Relaxed structures: HgZn2S2Te

Films of HgZn2S2Te with (100) faces were cut to different thicknesses. Each has the bulk's composition, and bare surfaces. Indices refer to the conventional cell of the ordered crystal (Imm2). The in-plane lattice was held at the bulk's, and all atoms relaxed.

HgZn2S2Te (Imm2), relaxed in HSE06:
{"group": "Imm2", "cell": {"a": 4.077, "b": 12.457, "c": 5.778}, "sites": [["Hg", "2a", 0, 0, 0.0423], ["S", "4d", 0, 0.1797, 0.2634], ["Te", "2b", 0, 0.5, 0.2152], ["Zn", "4d", 0, 0.3164, 0.9828]]}

The (100) surface of HgZn2S2Te (Imm2), 4.0 Å film, relaxed in HSE06:
12
Lattice="5.777 0 0 0 12.4574 0 0 0 15.0094" pbc="T T F"
Te 1.826 0 5.961
S 1.579 4.085 6.496
S 1.579 8.372 6.496
Zn 2.708 2.195 7.096
Zn 2.708 10.263 7.096
Hg 2.599 6.229 7.331
Hg 5.488 0 7.678
Zn 5.596 4.034 7.914
Zn 5.596 8.423 7.914
S 4.467 2.143 8.514
S 4.467 10.314 8.514
Te 4.714 6.229 9.048

The (100) surface of HgZn2S2Te (Imm2), 4.0 Å film, relaxed in PBEsol:
12
Lattice="5.72 0 0 0 12.3227 0 0 0 15.0094" pbc="T T F"
Te 1.818 0 5.992
S 1.562 4.024 6.471
S 1.562 8.299 6.471
Zn 2.685 2.171 7.124
Zn 2.685 10.151 7.124
Hg 2.558 6.161 7.319
Hg 5.418 0 7.69
Zn 5.545 3.99 7.885
Zn 5.545 8.333 7.885
S 4.422 2.138 8.538
S 4.422 10.185 8.538
Te 4.678 6.161 9.018

The (100) surface of HgZn2S2Te (Imm2), 4.0 Å film, relaxed in r2SCAN:
12
Lattice="5.7534 0 0 0 12.4387 0 0 0 15.0094" pbc="T T F"
Te 1.839 0 5.969
S 1.566 4.062 6.49
S 1.566 8.376 6.49
Zn 2.694 2.192 7.107
Zn 2.694 10.247 7.107
Hg 2.585 6.219 7.333
Hg 5.462 0 7.677
Zn 5.571 4.027 7.902
Zn 5.571 8.412 7.902
S 4.443 2.157 8.52
S 4.443 10.282 8.52
Te 4.716 6.219 9.04

The (100) surface of HgZn2S2Te (Imm2), 6.0 Å film, relaxed in HSE06:
18
Lattice="5.777 0 0 0 12.4574 0 0 0 17.0189" pbc="T T F"
Te 1.64 0 6.049
S 1.424 3.961 6.477
S 1.424 8.497 6.477
Hg 2.353 6.229 6.783
Zn 2.778 2.18 6.912
Zn 2.778 10.278 6.912
Hg 0.294 0 8.509
S 4.442 2.139 8.509
Zn 0.214 3.963 8.509
Te 4.597 6.229 8.509
Zn 0.214 8.495 8.509
S 4.442 10.318 8.509
Zn 2.778 2.18 10.107
Zn 2.778 10.278 10.107
Hg 2.353 6.229 10.236
S 1.424 3.961 10.542
S 1.424 8.497 10.542
Te 1.64 0 10.97

The (100) surface of HgZn2S2Te (Imm2), 6.0 Å film, relaxed in PBEsol:
18
Lattice="5.72 0 0 0 12.3227 0 0 0 17.0189" pbc="T T F"
Te 1.625 0 6.058
S 1.399 3.901 6.485
S 1.399 8.422 6.485
Hg 2.321 6.161 6.84
Zn 2.737 2.146 6.961
Zn 2.737 10.176 6.961
Hg 0.293 0 8.509
S 4.413 2.116 8.509
Zn 0.235 3.907 8.509
Te 4.586 6.161 8.509
Zn 0.235 8.416 8.509
S 4.413 10.206 8.509
Zn 2.737 2.146 10.058
Zn 2.737 10.176 10.058
Hg 2.321 6.161 10.179
S 1.399 3.901 10.534
S 1.399 8.422 10.534
Te 1.625 0 10.961

The (100) surface of HgZn2S2Te (Imm2), 6.0 Å film, relaxed in r2SCAN:
18
Lattice="5.7534 0 0 0 12.4387 0 0 0 17.0189" pbc="T T F"
Te 1.654 0 6.036
S 1.411 3.933 6.486
S 1.411 8.506 6.486
Hg 2.32 6.219 6.808
Zn 2.759 2.17 6.937
Zn 2.759 10.269 6.937
Hg 0.329 0 8.509
S 4.425 2.138 8.509
Zn 0.214 3.947 8.509
Te 4.6 6.219 8.509
Zn 0.214 8.492 8.509
S 4.425 10.301 8.509
Zn 2.759 2.17 10.082
Zn 2.759 10.269 10.082
Hg 2.32 6.219 10.211
S 1.411 3.933 10.533
S 1.411 8.506 10.533
Te 1.654 0 10.983

The (100) surface of HgZn2S2Te (Imm2), 8.0 Å film, relaxed in HSE06:
24
Lattice="5.777 0 0 0 12.4574 0 0 0 19.0283" pbc="T T F"
Te 1.7 0 5.994
S 1.404 3.946 6.455
S 1.404 8.511 6.455
Hg 2.274 6.229 6.809
Zn 2.73 2.176 7.018
Zn 2.73 10.281 7.018
Hg 0.088 0 8.254
Zn 0.165 3.962 8.424
Te 4.558 6.229 8.427
Zn 0.165 8.495 8.424
S 4.39 2.174 8.593
S 4.39 10.284 8.593
S 1.501 4.055 10.435
S 1.501 8.402 10.435
Te 1.669 0 10.601
Zn 3.054 2.266 10.604
Zn 3.054 10.191 10.604
Hg 2.976 6.229 10.775
Zn 5.619 4.052 12.011
Zn 5.619 8.405 12.011
Hg 5.162 0 12.22
S 4.292 2.283 12.573
S 4.292 10.175 12.573
Te 4.589 6.229 13.034

The (100) surface of HgZn2S2Te (Imm2), 8.0 Å film, relaxed in PBEsol:
24
Lattice="5.72 0 0 0 12.3227 0 0 0 19.0283" pbc="T T F"
Te 1.677 0 6.043
S 1.383 3.879 6.47
S 1.383 8.444 6.47
Hg 2.218 6.161 6.852
Zn 2.691 2.142 7.086
Zn 2.691 10.181 7.086
Hg 0.095 0 8.315
Zn 0.177 3.91 8.432
Te 4.541 6.161 8.4
Zn 0.177 8.413 8.432
S 4.354 2.155 8.621
S 4.354 10.168 8.621
S 1.494 4.006 10.407
S 1.494 8.316 10.407
Te 1.681 0 10.629
Zn 3.037 2.252 10.596
Zn 3.037 10.071 10.596
Hg 2.955 6.161 10.714
Zn 5.551 4.02 11.943
Zn 5.551 8.303 11.943
Hg 5.078 0 12.176
S 4.243 2.283 12.558
S 4.243 10.04 12.558
Te 4.537 6.161 12.985

The (100) surface of HgZn2S2Te (Imm2), 8.0 Å film, relaxed in r2SCAN:
24
Lattice="5.7534 0 0 0 12.4387 0 0 0 19.0283" pbc="T T F"
Te 1.716 0 6.006
S 1.391 3.911 6.467
S 1.391 8.528 6.467
Hg 2.215 6.219 6.818
Zn 2.716 2.166 7.052
Zn 2.716 10.273 7.052
Hg 0.118 0 8.282
Zn 0.165 3.949 8.431
Te 4.557 6.219 8.391
Zn 0.165 8.49 8.431
S 4.37 2.179 8.61
S 4.37 10.26 8.61
S 1.494 4.04 10.419
S 1.494 8.398 10.419
Te 1.68 0 10.637
Zn 3.041 2.271 10.598
Zn 3.041 10.168 10.598
Hg 2.995 6.219 10.746
Zn 5.593 4.054 11.976
Zn 5.593 8.385 11.976
Hg 5.091 0 12.21
S 4.268 2.308 12.562
S 4.268 10.13 12.562
Te 4.593 6.219 13.023
